Trigonal MgZnIn4Se8 from first principles

This crystal was built from MgMnIn4Se8 (R3m) by replacing Mn by Zn.

The geometry is from PBEsol (420 eV cutoff) under symmetry constraints. Single-point runs followed with the hybrid HSE06. Values from the machine-learned potential PET-OMat-S and r2SCAN follow a separate relaxation.

Computing times, on virtual CPUs of a shared AMD EPYC server
Method | k-points | One run
PBEsol | 5×5×5 | 1.7 min on 1 CPU
r2SCAN | 5×5×5 | 65 s on 1 CPU
HSE12s | 3×3×3 | 92 s on 2 CPUs
HSE06 | 5×5×5 | 75 s on 12 CPUs
PET-OMat-S | n/a | under 1 s on 1 CPU
One run is the wall time to compute the 14-atom cell from scratch, at fixed geometry with those k-points, plus any analysis of its bands, orbitals and charges, which differs between methods.

data_MgZnIn4Se8
_symmetry_space_group_name_H-M 'R3m'
_symmetry_Int_Tables_number 160
_cell_length_a 7.962
_cell_length_b 7.962
_cell_length_c 19.303
_cell_angle_alpha 90
_cell_angle_beta 90
_cell_angle_gamma 120
loop_
_atom_site_label
_atom_site_fract_x
_atom_site_fract_y
_atom_site_fract_z
Mg1 0 0 0.0004
Zn1 0 0 0.374
Se1 0 0 0.1348
Se2 0 0 0.6242
Se3 0.0343 0.5172 0.1303
Se4 0.3075 0.1538 0.2976
In1 0 0 0.7616
In2 0.1624 0.3247 0.2151

Mg has 4 Se at 2.57 to 2.59 Å; Zn has 6 Se at 2.58 to 2.69 Å.

Property | Method and value
Band gap (eV) | PBEsol gives 0.00, HSE06 gives 0.77, r2SCAN gives 0.38
Formation energy (eV/atom) | PBEsol gives −0.587, PET-OMat-S gives −0.599, r2SCAN gives −0.780
Volume per atom (Å³) | PBEsol gives 25.23, PET-OMat-S gives 26.51, r2SCAN gives 25.60
Bulk modulus (GPa) | PET-OMat-S gives 50
Harmonic-mean electron mass (m_e) | HSE06 gives 0.083, r2SCAN gives 0.074

It has no band gap in PBEsol.

At 0 K, PET-OMat-S finds no imaginary vibration at the zone centre.